Relaxed structures: Hf3TiO8

Films of Hf3TiO8 were cut with (001) or (010) faces. Each has the bulk's composition, and bare surfaces. Indices refer to the conventional cell of the ordered crystal (Immm). On the tetragonal axes of the simpler crystal in which Hf and Ti aren't told apart, (001) is of the type {110} and (010) is of the type {110}. The in-plane lattice was held at the bulk's, and all atoms relaxed.

Hf3TiO8 (Immm), relaxed in LDA (GPAW):
{"group": "Immm", "cell": {"a": 6.247, "b": 6.69, "c": 6.691}, "sites": [["Hf", "2b", 0, 0.5, 0.5], ["Hf", "4f", 0.2497, 0, 0.5], ["O", "4i", 0, 0, 0.2976], ["O", "4j", 0, 0.5, 0.1967], ["O", "8n", 0.2372, 0.1908, 0], ["Ti", "2a", 0, 0, 0]]}

The (001) surface of Hf3TiO8 (Immm), 10.0 Å film, relaxed in LDA (GPAW):
36
Lattice="6.2476 0 0 0 6.6913 0 0 0 22.198" pbc="T T F"
O 0.116 3.346 6.499
O 3.008 3.346 6.499
O 4.686 1.257 7.505
Ti 1.562 3.346 7.531
O 4.686 5.434 7.505
O 1.562 1.281 7.633
Hf 4.686 3.346 7.628
O 1.562 5.411 7.633
Hf 0.006 0 7.865
Hf 3.118 0 7.865
O 3.142 3.346 9.059
O 6.229 3.346 9.059
O 3.194 0 9.814
O 6.177 0 9.814
Hf 1.562 0 11.099
Ti 4.686 0 11.099
O 4.686 1.919 11.099
O 1.562 2.007 11.099
Hf 3.129 3.346 11.099
Hf 6.243 3.346 11.099
O 1.562 4.685 11.099
O 4.686 4.773 11.099
O 3.194 0 12.384
O 6.177 0 12.384
O 3.142 3.346 13.139
O 6.229 3.346 13.139
Hf 0.006 0 14.333
Hf 3.118 0 14.333
O 1.562 1.281 14.565
Hf 4.686 3.346 14.57
O 1.562 5.411 14.565
O 4.686 1.257 14.693
Ti 1.562 3.346 14.667
O 4.686 5.434 14.693
O 0.116 3.346 15.699
O 3.008 3.346 15.699

The (010) surface of Hf3TiO8 (Immm), 10.0 Å film, relaxed in LDA (GPAW):
36
Lattice="6.6896 0 0 0 6.2476 0 0 0 22.3334" pbc="T T F"
O 0 1.562 6.505
O 0 4.686 6.546
Hf 0 0.023 7.684
O 2.127 0.089 7.702
O 4.563 0.089 7.702
O 2.127 3.034 7.702
O 4.563 3.034 7.702
Hf 0 3.101 7.684
Hf 3.345 4.686 7.885
Ti 3.345 1.562 7.993
O 0 1.562 9.148
O 0 4.686 9.233
O 3.345 1.562 9.825
O 3.345 4.686 9.819
Hf 0 1.562 11.167
Hf 3.345 3.133 11.167
O 1.323 3.185 11.167
O 5.367 3.185 11.167
Ti 0 4.686 11.167
O 1.323 6.187 11.167
Hf 3.345 6.238 11.167
O 5.367 6.187 11.167
O 3.345 1.562 12.508
O 3.345 4.686 12.514
O 0 4.686 13.1
O 0 1.562 13.185
Ti 3.345 1.562 14.34
Hf 3.345 4.686 14.449
Hf 0 0.023 14.65
O 2.127 0.089 14.631
O 4.563 0.089 14.631
O 2.127 3.034 14.631
O 4.563 3.034 14.631
Hf 0 3.101 14.65
O 0 1.562 15.829
O 0 4.686 15.788
